Relaxed structures: Ti3In

In Ti3In, one In atom in 6 was replaced by Mg or Ag. All runs used one cell of 24 atoms, in which the atoms and the lattice relaxed.

Mg substituting for In in Ti3In (P63/mmc), 1 in 6, relaxed in PBEsol (Quantum ESPRESSO):
{"group": "R32", "cell": {"a": 10.109, "c": 14.193}, "sites": [["In", "6c", 0, 0, 0.1666], ["In", "9d", 0, 0.3337, 0], ["Mg", "3b", 0, 0, 0.5], ["Ti", "9d", 0, 0.8308, 0], ["Ti", "9e", 0, 0.5017, 0.5], ["Ti", "18f", 0.0003, 0.5018, 0.8334], ["Ti", "18f", 0.0005, 0.8315, 0.6663]]}

Ag substituting for In in Ti3In (P63/mmc), 1 in 6, relaxed in PBEsol (Quantum ESPRESSO):
{"group": "R32", "cell": {"a": 10.055, "c": 14.222}, "sites": [["Ag", "3b", 0, 0, 0.5], ["In", "6c", 0, 0, 0.1654], ["In", "9d", 0, 0.3333, 0], ["Ti", "9d", 0, 0.8284, 0], ["Ti", "9e", 0, 0.5014, 0.5], ["Ti", "18f", 0.0004, 0.8333, 0.3333], ["Ti", "18f", 0.0012, 0.5013, 0.1668]]}
